Relaxed structures: HfZrCN

In HfZrCN, one Zr atom in 7 was replaced by Ti, Nb or Sn. All runs used one cell of 28 atoms, in which the atoms and the lattice relaxed.

Ti substituting for Zr in HfZrCN (R3m), 1 in 7, relaxed in PBE (Quantum ESPRESSO):
{"group": "R3", "cell": {"a": 8.613, "c": 15.991}, "sites": [["C", "3a", 0, 0, 0.0012], ["C", "9b", 0.048, 0.8095, 0.668], ["C", "9b", 0.1471, 0.4339, 0.9999], ["Hf", "3a", 0, 0, 0.7486], ["Hf", "9b", 0.048, 0.8107, 0.415], ["Hf", "9b", 0.1434, 0.4303, 0.7496], ["N", "3a", 0, 0, 0.4983], ["N", "9b", 0.0462, 0.8128, 0.1663], ["N", "9b", 0.1424, 0.4283, 0.4983], ["Ti", "3a", 0, 0, 0.2555], ["Zr", "9b", 0.0489, 0.8084, 0.9176], ["Zr", "9b", 0.1425, 0.4262, 0.2507]]}

Nb substituting for Zr in HfZrCN (R3m), 1 in 7, relaxed in PBE (Quantum ESPRESSO):
{"group": "R3", "cell": {"a": 8.625, "c": 16.014}, "sites": [["C", "3a", 0, 0, 0.0012], ["C", "9b", 0.0477, 0.8094, 0.6679], ["C", "9b", 0.1453, 0.4317, 0.0008], ["Hf", "3a", 0, 0, 0.7486], ["Hf", "9b", 0.0477, 0.8099, 0.4154], ["Hf", "9b", 0.1419, 0.4298, 0.7489], ["N", "3a", 0, 0, 0.4984], ["N", "9b", 0.0463, 0.8107, 0.1656], ["N", "9b", 0.1427, 0.4289, 0.4985], ["Nb", "3a", 0, 0, 0.2562], ["Zr", "9b", 0.0485, 0.8085, 0.9174], ["Zr", "9b", 0.1431, 0.4267, 0.2508]]}

Sn substituting for Zr in HfZrCN (R3m), 1 in 7, relaxed in PBE (Quantum ESPRESSO):
{"group": "R3", "cell": {"a": 8.675, "c": 16.085}, "sites": [["C", "3a", 0, 0, 0.9984], ["C", "9b", 0.048, 0.2403, 0.6649], ["C", "9b", 0.1427, 0.7143, 0.9987], ["Hf", "3a", 0, 0, 0.2515], ["Hf", "9b", 0.0506, 0.2378, 0.9177], ["Hf", "9b", 0.144, 0.7177, 0.2506], ["N", "3a", 0, 0, 0.5025], ["N", "9b", 0.0478, 0.2386, 0.1686], ["N", "9b", 0.1423, 0.7133, 0.5032], ["Sn", "3a", 0, 0, 0.7417], ["Zr", "9b", 0.0459, 0.2352, 0.416], ["Zr", "9b", 0.1443, 0.7133, 0.749]]}
